Monoclinic Sn4S2SeTe from first principles

Sn4S2SeTe was derived from Pb4S2SeTe (Cm; itself made from PbS by substitution) by replacing Pb by Sn.

How was it computed?
We optimised the atoms and lattice with plane-wave PBEsol in our DFT code, keeping the symmetry. For comparison we relaxed it with the machine-learned potential PET-OMAD-S and r2SCAN (our DFT code).

Computing times, on virtual CPUs of a shared AMD EPYC server
Method | k-points | One run
PBEsol (our DFT code) | 9×9×5 | 2.7 min on 1 CPU
MS0 (VASP) | 9×9×5 | not given
r2SCAN (our DFT code) | 9×9×5 | 2.4 min on 1 CPU
HSE12s+SOC (our DFT code) | 5×5×3 | 7.4 min on 8 CPUs
HSE06 (our DFT code) | 9×9×5 | 1.8 min on 12 CPUs
PET-OMAD-S | n/a | under 1 s on 1 CPU
One run is the wall time to compute the 8-atom cell from scratch, at fixed geometry with those k-points, plus any analysis of its bands, orbitals and charges, which differs between methods.

Spin-orbit coupling is left out of the properties listed below, though the crystal holds Te. The formation energy's elemental references include the S8 molecule.

Where are the atoms?
The crystal is monoclinic (Cm). Its primitive cell in POSCAR format:
Sn4S2SeTe
1.0
7.03 -2.0972 0.08
7.03 2.0972 0.08
-1.1964 0 7.0628
S Se Te Sn
2 1 1 4
Direct
0.8741 0.8741 0.6284
0.6424 0.6424 0.885
0.1156 0.1156 0.3742
0.3817 0.3817 0.1276
0.0082 0.0082 0.9744
0.4927 0.4927 0.5222
0.7377 0.7377 0.2498
0.2476 0.2476 0.7383

What is known of its stability?
The polar vibrations of monochalcogenides of Ge, Sn or Pb are sensitive to the pseudopotential, the basis and, with a narrow gap or none, the k-mesh. Under one functional, two programs can differ on them by tens of cm⁻¹, and even on whether the cell is stable, so a difference between methods needn't come from the functional. At 0 K, PBEsol finds a vibration that is very soft or unstable, though r2SCAN finds no imaginary vibration at the zone centre.

What does the calculation predict?
Band gap (eV): PBEsol gives 0.00, r2SCAN gives 0.34
Formation energy (eV/atom): PBEsol gives −0.397, PET-OMAD-S gives −0.395, r2SCAN gives −0.362
Volume per atom (Å³): PBEsol gives 26.08, PET-OMAD-S gives 26.11, r2SCAN gives 28.25
Bulk modulus (GPa): r2SCAN gives 27
Harmonic-mean hole mass (m_e): r2SCAN gives 0.11
Shear modulus (GPa): r2SCAN gives 15

It has no band gap in PBEsol.